Relaxed structures: NaLiCrO4

Shear strain was applied to NaLiCrO4 between [001] and [100]. The strain is the decrease of the right angle between them, in hundredths of a radian. Indices refer to the conventional cell of the ordered crystal (Cmcm). Only the atoms relaxed in the strained cells.

NaLiCrO4 (Cmcm), +2.25% shear strain between [001] and [100], relaxed in PBEsol (VASP):
{"group": "C2/c", "cell": {"a": 6.083, "b": 9.023, "c": 6.358, "beta": 91.29}, "sites": [["Cr", "4e", 0, 0.1344, 0.25], ["Li", "4e", 0, 0.1539, 0.75], ["Na", "4b", 0, 0.5, 0], ["O", "8f", 0.0021, 0.2372, 0.4631], ["O", "8f", 0.215, 0.0221, 0.2505]]}

NaLiCrO4 (Cmcm), +4.5% shear strain between [001] and [100], relaxed in PBEsol (VASP):
{"group": "C2/c", "cell": {"a": 6.085, "b": 9.023, "c": 6.359, "beta": 92.58}, "sites": [["Cr", "4e", 0, 0.1345, 0.25], ["Li", "4e", 0, 0.1539, 0.75], ["Na", "4b", 0, 0.5, 0], ["O", "8f", 0.0042, 0.2373, 0.4632], ["O", "8f", 0.2149, 0.0221, 0.251]]}

NaLiCrO4 (Cmcm), +6.75% shear strain between [001] and [100], relaxed in PBEsol (VASP):
{"group": "C2/c", "cell": {"a": 6.087, "b": 9.023, "c": 6.361, "beta": 93.87}, "sites": [["Cr", "4e", 0, 0.1346, 0.25], ["Li", "4e", 0, 0.1538, 0.75], ["Na", "4b", 0, 0.5, 0], ["O", "8f", 0.0063, 0.2374, 0.4633], ["O", "8f", 0.2146, 0.0221, 0.2514]]}
